MoPt4 (I4/mmm)

The starting structure is a calculated one from the Alexandria database (agm005544254).

Our DFT code relaxed the cell in r2SCAN, with our DFT code's soft PAW datasets, plane waves to 500 eV, Gaussian smearing of 0.1 eV. A copy was also relaxed with the hybrid HSE06 (our DFT code), PBEsol (VASP) and the machine-learned potential PET-MAD-S 1.6.

Computing times, on virtual CPUs of a shared AMD EPYC server
Method | k-points | One run
r2SCAN (our DFT code) | 13×13×13 | 88 s on 1 CPU
r2SCAN (VASP) | 13×13×13 | not given
PBEsol (VASP) | 13×13×13 | not given
r2SCAN+SOC (our DFT code) | 13×13×13 | 2.6 min on 2 CPUs
TM (VASP) | 13×13×13 | not given
HSE06 (our DFT code) | 11×11×11 | 51 s on 12 CPUs
PET-MAD-S 1.6 | n/a | under 1 s on 1 CPU
PBEsol+DMFT (w2dynamics) | 12×12×12 | not given
One run is the wall time to compute the 5-atom cell from scratch, at fixed geometry with those k-points, plus any analysis of its bands, orbitals and charges, which differs between methods. DMFT's k-points and times are for primitive cells, which can have fewer atoms, and one run covers its bands and all the iterations of its loop.

HSE06 tends to make a metal's bands too wide and its moments too large, so a GGA is often nearer to measurement. The density of states is a broadened average over interpolated bands, and can be 20% or more from the value at the Fermi level itself.

Property | r2SCAN | HSE06 | PBEsol | PET-MAD-S 1.6
Formation energy (eV/atom) | −0.210 | −0.234 | −0.214 | −0.208
Volume per atom (Å³) | 15.23 | 15.04 | 14.96 | 15.31
Bulk modulus (GPa) | n/a | n/a | n/a | 228
Density of states at E_F (states/eV per atom) | 0.93 | 0.69 | 1.02 | n/a

It has no band gap in r2SCAN, and the states at the Fermi level are mainly Pt d. It has none in HSE06 either. Dynamical mean-field theory (PBEsol+DMFT in w2dynamics; U = 3.2 eV and J = 0.53 eV on Mo d) describes the paramagnet at 600 K. Such results depend on U and J. The paramagnet is a Fermi liquid. It has a mass enhancement of 1.0 and no large unscreened d moment.

A sample of this composition has been made, with a cell that fits Fm-3m (Liu et al., 2009).

At 0 K, PET-MAD-S 1.6 finds no imaginary vibration in a supercell of 80 atoms.

The crystal is tetragonal (I4/mmm). Its primitive cell in extended XYZ format, in Å:
5
Lattice="0 -2.7483 0 -2.7483 0 0 1.3741 -1.3741 -10.0854" pbc="T T T"
Mo 0 0 0
Pt -1.374 -1.374 -6.054
Pt 0 -2.748 -4.032
Pt -1.374 -1.374 -1.933
Pt 0 -2.748 -8.152